Relaxed structures: Ta4N5

In Ta4N5, a fraction x of the Ta atoms was replaced by Nb. Every composition used one cell of 9 atoms with 4 of these sites, and the atoms and the lattice relaxed.

Ta4N5 (I4/m), relaxed in r2SCAN (VASP):
{"group": "I4/m", "cell": {"a": 6.872, "c": 4.274}, "sites": [["N", "2a", 0, 0, 0], ["N", "8h", 0.0916, 0.3087, 0.5], ["Ta", "8h", 0.1054, 0.283, 0]]}

Ta3NbN5 (Cm), relaxed in PBEsol (Quantum ESPRESSO):
{"group": "Cm", "cell": {"a": 9.642, "b": 4.259, "c": 6.81, "beta": 134.85}, "sites": [["N", "2a", 0.0958, 0.5, 0.4023], ["N", "2a", 0.1925, 0, 0.781], ["N", "2a", 0.3083, 0.5, 0.2154], ["N", "2a", 0.4086, 0, 0.6067], ["N", "2a", 0.4955, 0.5, 0.9962], ["Nb", "2a", 0.2831, 0, 0.1794], ["Ta", "2a", 0.1056, 0, 0.3872], ["Ta", "2a", 0.2119, 0.5, 0.82], ["Ta", "2a", 0.3986, 0.5, 0.6119]]}

Ta2Nb2N5 (Cm), relaxed in PBEsol (Quantum ESPRESSO):
{"group": "Cm", "cell": {"a": 9.64, "b": 4.26, "c": 6.819, "beta": 134.9}, "sites": [["N", "2a", 0.0963, 0.5, 0.4046], ["N", "2a", 0.192, 0, 0.7848], ["N", "2a", 0.3043, 0.5, 0.2115], ["N", "2a", 0.4118, 0, 0.6085], ["N", "2a", 0.4955, 0.5, 0.9921], ["Nb", "2a", 0.1049, 0, 0.3851], ["Nb", "2a", 0.2853, 0, 0.1852], ["Ta", "2a", 0.215, 0.5, 0.823], ["Ta", "2a", 0.3948, 0.5, 0.6051]]}

TaNb3N5 (Cm), relaxed in PBEsol (Quantum ESPRESSO):
{"group": "Cm", "cell": {"a": 9.639, "b": 4.261, "c": 6.818, "beta": 134.9}, "sites": [["N", "2a", 0.0959, 0.5, 0.4008], ["N", "2a", 0.191, 0, 0.7841], ["N", "2a", 0.3045, 0.5, 0.2157], ["N", "2a", 0.4078, 0, 0.6031], ["N", "2a", 0.4998, 0.5, 0.9961], ["Nb", "2a", 0.1009, 0, 0.3841], ["Nb", "2a", 0.2176, 0.5, 0.8251], ["Nb", "2a", 0.2877, 0, 0.1835], ["Ta", "2a", 0.3947, 0.5, 0.6075]]}
